Relaxed structures: Xe

In pure Xe, every Xe atom was replaced by Ar, Kr or Rn. Each began in the structure of Xe, and the atoms and the lattice relaxed within its symmetry.

Ar (P63/mmc), relaxed in rVV10 (Quantum ESPRESSO) (doubtful: two programs disagree under rVV10):
{"group": "P6_3/mmc", "cell": {"a": 3.646, "c": 5.965}, "sites": [["Ar", "2c", "1/3", "2/3", 0.25]]}

Ar (P63/mmc), relaxed in vdW-DF3-opt2 (Quantum ESPRESSO):
{"group": "P6_3/mmc", "cell": {"a": 3.697, "c": 6.035}, "sites": [["Ar", "2c", "1/3", "2/3", 0.25]]}

Ar (P63/mmc), relaxed in r2SCAN+rVV10 (VASP):
{"group": "P6_3/mmc", "cell": {"a": 3.626, "c": 5.919}, "sites": [["Ar", "2c", "1/3", "2/3", 0.25]]}

Kr (P63/mmc), relaxed in vdW-DF3-opt2 (Quantum ESPRESSO):
{"group": "P6_3/mmc", "cell": {"a": 3.966, "c": 6.476}, "sites": [["Kr", "2c", "1/3", "2/3", 0.25]]}

Rn (P63/mmc), relaxed in vdW-DF3-opt2 (Quantum ESPRESSO):
{"group": "P6_3/mmc", "cell": {"a": 4.453, "c": 7.272}, "sites": [["Rn", "2c", "1/3", "2/3", 0.25]]}
